Relaxed structures: HgTe

Films of HgTe with (10-10) faces were cut to different thicknesses. Each has the bulk's composition, and bare surfaces. The in-plane lattice was held at the bulk's, and all atoms relaxed.

The (10-10) surface of HgTe (P63mc), 4.0 Å film, relaxed in r2SCAN (VASP):
4
Lattice="4.6442 0 0 0 7.6291 0 0 0 14.3285" pbc="T T F"
Te 2.322 6.489 6.128
Hg 0 0.187 6.97
Hg 2.322 4.001 7.358
Te 0 2.674 8.201

The (10-10) surface of HgTe (P63mc), 8.0 Å film, relaxed in r2SCAN (VASP):
8
Lattice="4.6442 0 0 0 7.6291 0 0 0 18.3142" pbc="T T F"
Te 2.322 6.767 6.256
Hg 2.322 4.201 7.194
Te 0 2.735 7.805
Hg 0 7.278 7.771
Hg 0 3.463 10.544
Te 0 6.549 10.509
Hg 2.322 0.386 11.121
Te 2.322 2.952 12.059

The (10-10) surface of HgTe (P63mc), 12.0 Å film, relaxed in r2SCAN (VASP):
12
Lattice="4.6442 0 0 0 7.6291 0 0 0 22.2998" pbc="T T F"
Te 2.322 6.762 6.214
Hg 2.322 4.202 7.165
Hg 0 7.36 7.693
Te 0 2.756 7.83
Te 0 6.627 10.441
Hg 0 3.764 10.513
Hg 2.322 7.578 11.786
Te 2.322 2.812 11.859
Te 2.322 6.57 14.47
Hg 2.322 3.545 14.606
Hg 0 0.387 15.135
Te 0 2.948 16.086

The (10-10) surface of HgTe (P63mc), 15.9 Å film, relaxed in r2SCAN (VASP):
16
Lattice="4.6442 0 0 0 7.6291 0 0 0 26.2855" pbc="T T F"
Te 2.322 6.778 6.206
Hg 2.322 4.21 7.139
Hg 0 7.343 7.699
Te 0 2.759 7.792
Te 0 6.626 10.442
Hg 0 3.745 10.468
Hg 2.322 0.017 11.727
Te 2.322 2.853 11.85
Te 2.322 6.668 14.434
Hg 2.322 3.831 14.557
Te 0 2.812 15.843
Hg 0 7.56 15.816
Te 0 6.573 18.493
Hg 0 3.529 18.588
Hg 2.322 0.394 19.148
Te 2.322 2.962 20.08
